TiIr4Cu (F-43m)

TiIr4Cu was built from TiCo4Cu (F-43m) by replacing Co by Ir.

Our DFT code relaxed the cell in PBEsol, with our DFT code's soft PAW datasets, plane waves to 420 eV, Gaussian smearing of 0.1 eV. That geometry also served for the hybrid HSE06 (VASP) and PBEsol+SOC (VASP).

Computing times, on virtual CPUs of a shared AMD EPYC server
Method | k-points | One run
PBEsol (our DFT code) | 9×9×9 | 27 s on 1 CPU
PBEsol+SOC (VASP) | 9×9×9 | not given
r2SCAN (our DFT code) | 9×9×9 | 37 s on 1 CPU
r2SCAN-L (VASP) | 9×9×9 | not given
HSE06 (VASP) | 8×8×8 | not given
One run is the wall time to compute the 6-atom cell from scratch, at fixed geometry with those k-points, plus any analysis of its bands, orbitals and charges, which differs between methods. HSE06 (VASP) takes its exact exchange from every second k-point along each axis.

A machine-learned potential finds that this structure, once disturbed, distorts and gains at least 361 meV per atom. HSE06 tends to make a metal's bands too wide and its moments too large, so a GGA is often nearer to measurement. The density of states is a broadened average over interpolated bands, and can be 20% or more from the value at the Fermi level itself.

The crystal is cubic (F-43m). Its primitive cell in JSON:
{"lattice_angstrom": [[0.0, 3.5835, 3.5835], [3.5835, 0.0, 3.5835], [3.5835, 3.5835, 0.0]], "species": ["Ti", "Ir", "Ir", "Ir", "Ir", "Cu"], "fractional": [[0.0, 0.0, 0.0], [0.3752, 0.8744, 0.3752], [0.3752, 0.3752, 0.8744], [0.3752, 0.3752, 0.3752], [0.8744, 0.3752, 0.3752], [0.75, 0.75, 0.75]]}

At 0 K, PBEsol finds it unstable, with imaginary vibration at the zone centre (down to 97i cm⁻¹). In PBEsol it is unstable against its elements.

Property | Method and value
Formation energy (eV/atom) | PBEsol gives 0.065
Volume per atom (Å³) | PBEsol gives 15.34
Bulk modulus (GPa) | PBEsol gives 261
Density of states at E_F (states/eV per atom) | PBEsol gives 1.18, HSE06 gives 0.78, PBEsol+SOC gives 1.07
Shear modulus (GPa) | PBEsol gives 70
Debye temperature from elasticity (K) | PBEsol gives 284

It has no band gap in PBEsol, and the states at the Fermi level are mainly Ir d. It has none in HSE06 either. The hybrid HSE06 in our DFT code has no result, as its electronic state failed the program's own checks.